Crystal record: KCdBi (P4/nmm)

This crystal was derived from KMgBi (P4/nmm) by replacing Mg by Cd.

Structure relaxed by PBEsol in the program VASP. Relaxed separately: the machine-learned potential SevenNet-0, r2SCAN (VASP) and PBEsol+D3(BJ) (GPAW).

Computing times, on virtual CPUs of a shared Intel Xeon server
Method | k-points | One run
PBEsol (VASP) | 6×6×3 | not given
PBEsol+D3(BJ) (GPAW) | 6×6×3 | 66 s on 2 CPUs
r2SCAN (VASP) | 6×6×3 | not given
SevenNet-0 | n/a | under 1 s on 1 CPU
One run is the wall time to compute the 6-atom cell from scratch, at fixed geometry with those k-points, plus any analysis of its bands, orbitals and charges, which differs between methods.

The crystal is tetragonal, P4/nmm (No. 129, origin choice 1), with a = 4.875 Å, c = 8.322 Å. Its sites are Cd 2a (0, 0, 0); K 2c (0, 1/2, 0.334); Bi 2c (1/2, 0, 0.216).

At 0 K, PBEsol finds no imaginary vibration at the zone centre.

Property | PBEsol | SevenNet-0 | r2SCAN | PBEsol+D3(BJ)
Formation energy (eV/atom) | −0.321 | −0.353 | −0.433 | −0.321
Volume per atom (Å³) | 32.96 | 36.02 | 33.96 | 30.43
Bulk modulus (GPa) | 22 | 13 | 22 | n/a
Shear modulus (GPa) | 11 | 6 | 11 | n/a
Debye temperature from elasticity (K) | 138 | 106 | 142 | n/a
Highest TO phonon at Γ (cm⁻¹) | 131 | 101 | 130 | n/a

It has no band gap in PBEsol.